ZrTa3Si8 (Cm)

ZrTa3Si8 was derived from ZrTi3Si8 (Cm; itself made from TiSi2 by substitution) by replacing Ti by Ta.

Method
We optimised the atoms and lattice with plane-wave PBEsol, keeping the symmetry. For comparison we relaxed it with the machine-learned potential SevenNet-l3i5.

Computing times, on virtual CPUs of a shared Intel Xeon (Granite Rapids) server
Method | k-points | One run
PBEsol | 6×6×5 | 3.5 min on 1 CPU
r2SCAN | 6×6×5 | 3.3 min on 2 CPUs
SevenNet-l3i5 | n/a | 2.2 s on 1 CPU
One run is the wall time to compute the 12-atom cell from scratch, at fixed geometry with those k-points, plus any analysis of its bands, orbitals and charges, which differs between methods.

The density of states is a broadened average over interpolated bands, and can be 20% or more from the value at the Fermi level itself.

Properties
Property | Method and value
Formation energy (eV/atom) | PBEsol gives −0.451, SevenNet-l3i5 gives −0.471
Volume per atom (Å³) | PBEsol gives 15.06, SevenNet-l3i5 gives 15.46
Bulk modulus (GPa) | SevenNet-l3i5 gives 170
Density of states within 0.4 eV of E_F (states/eV per atom) | PBEsol gives 0.42

It has no band gap in PBEsol, and the states at the Fermi level are mainly Ta d and Si p.

Stability
At 0 K, SevenNet-l3i5 finds no imaginary vibration in a supercell of 48 atoms.

Structure
{"space_group": "Cm (No. 8)", "abc_angstrom": [7.15, 7.163, 7.282], "angles": [90, 104.21, 90], "sites": [["Si", "4b", 0.0971, 0.2502, 0.8884], ["Si", "2a", 0.1536, 0, 0.1182], ["Si", "4b", 0.2491, 0.251, 0.4966], ["Si", "2a", 0.9984, 0, 0.4965], ["Si", "2a", 0.6558, 0, 0.1191], ["Si", "2a", 0.4998, 0, 0.4967], ["Ta", "4b", 0.429, 0.2498, 0.2156], ["Ta", "2a", 0.8201, 0, 0.7797], ["Zr", "2a", 0.3219, 0, 0.7886]]}